Relaxed structures: Cu6MoO8

A uniaxial stress strained Cu6MoO8 along [110]. Positive strain is tensile. Indices refer to the conventional cell of the ordered crystal (Pm-3). The atoms and the rest of the lattice relaxed, so that the only stress is the imposed one.

Cu6MoO8 (Pm-3), relaxed in PBEsol (VASP):
{"group": "Pm-3", "cell": {"a": 5.432}, "sites": [["Cu", "6f", 0, 0.5, 0.2529], ["Mo", "1a", 0, 0, 0], ["O", "8i", 0.2267, 0.2267, 0.2267]]}

Cu6MoO8 (Pm-3), -1.2% uniaxial strain along [110], relaxed in r2SCAN (VASP):
{"group": "P2/m", "cell": {"a": 5.445, "b": 5.451, "c": 5.447, "beta": 91.3}, "sites": [["Cu", "2k", 0, 0.2551, 0.5], ["Cu", "2m", 0.4995, 0, 0.7448], ["Cu", "2n", 0.2553, 0.5, 0.0045], ["Mo", "1a", 0, 0, 0], ["O", "4o", 0.2263, 0.2271, 0.2307], ["O", "4o", 0.2282, 0.2272, 0.7764]]}

Cu6MoO8 (Pm-3), -1.2% uniaxial strain along [110], relaxed in PBEsol (VASP):
{"group": "P2/m", "cell": {"a": 5.427, "b": 5.435, "c": 5.428, "beta": 91.27}, "sites": [["Cu", "2j", 0.5, 0.253, 0], ["Cu", "2m", 0.253, 0, 0.5002], ["Cu", "2n", 0.0038, 0.5, 0.2531], ["Mo", "1a", 0, 0, 0], ["O", "4o", 0.2234, 0.2265, 0.7722], ["O", "4o", 0.23, 0.2268, 0.2259]]}

Cu6MoO8 (Pm-3), -2.4% uniaxial strain along [110], relaxed in r2SCAN (VASP):
{"group": "P2/m", "cell": {"a": 5.44, "b": 5.455, "c": 5.442, "beta": 92.56}, "sites": [["Cu", "2k", 0, 0.2553, 0.5], ["Cu", "2m", 0.4993, 0, 0.7447], ["Cu", "2n", 0.2556, 0.5, 0.0078], ["Mo", "1a", 0, 0, 0], ["O", "4o", 0.2254, 0.2273, 0.2336], ["O", "4o", 0.2297, 0.2271, 0.7794]]}

Cu6MoO8 (Pm-3), -2.4% uniaxial strain along [110], relaxed in PBEsol (VASP):
{"group": "P2/m", "cell": {"a": 5.423, "b": 5.439, "c": 5.423, "beta": 92.54}, "sites": [["Cu", "2k", 0, 0.2531, 0.5], ["Cu", "2m", 0.4996, 0, 0.7469], ["Cu", "2n", 0.2535, 0.5, 0.0079], ["Mo", "1a", 0, 0, 0], ["O", "4o", 0.2253, 0.227, 0.2334], ["O", "4o", 0.2289, 0.2265, 0.7801]]}

Cu6MoO8 (Pm-3), -3.6% uniaxial strain along [110], relaxed in r2SCAN (VASP):
{"group": "P2/m", "cell": {"a": 5.437, "b": 5.461, "c": 5.439, "beta": 93.83}, "sites": [["Cu", "2k", 0, 0.2552, 0.5], ["Cu", "2m", 0.4987, 0, 0.7447], ["Cu", "2n", 0.256, 0.5, 0.0125], ["Mo", "1a", 0, 0, 0], ["O", "4o", 0.2249, 0.2272, 0.2371], ["O", "4o", 0.2309, 0.2272, 0.7831]]}

Cu6MoO8 (Pm-3), -3.6% uniaxial strain along [110], relaxed in PBEsol (VASP):
{"group": "P2/m", "cell": {"a": 5.418, "b": 5.444, "c": 5.42, "beta": 93.8}, "sites": [["Cu", "2k", 0, 0.2533, 0.5], ["Cu", "2m", 0.4993, 0, 0.747], ["Cu", "2n", 0.2539, 0.5, 0.0121], ["Mo", "1a", 0, 0, 0], ["O", "4o", 0.2249, 0.2272, 0.2368], ["O", "4o", 0.2301, 0.2264, 0.7837]]}

Cu6MoO8 (Pm-3), -3.6% uniaxial strain along [110], other dimensions held, relaxed in r2SCAN (VASP):
{"group": "P2/m", "cell": {"a": 5.352, "b": 5.449, "c": 5.352, "beta": 92.1}, "sites": [["Cu", "2k", 0, 0.2576, 0.5], ["Cu", "2m", 0.499, 0, 0.7417], ["Cu", "2n", 0.2586, 0.5, 0.008], ["Mo", "1a", 0, 0, 0], ["O", "4o", 0.2287, 0.2286, 0.2357], ["O", "4o", 0.2314, 0.2286, 0.7775]]}

Cu6MoO8 (Pm-3), -3.6% uniaxial strain along [110], other dimensions held, relaxed in PBEsol (VASP):
{"group": "P2/m", "cell": {"a": 5.335, "b": 5.432, "c": 5.335, "beta": 92.1}, "sites": [["Cu", "2k", 0, 0.2559, 0.5], ["Cu", "2m", 0.4993, 0, 0.7432], ["Cu", "2n", 0.2571, 0.5, 0.0077], ["Mo", "1a", 0, 0, 0], ["O", "4o", 0.2285, 0.2285, 0.2352], ["O", "4o", 0.2307, 0.228, 0.7782]]}
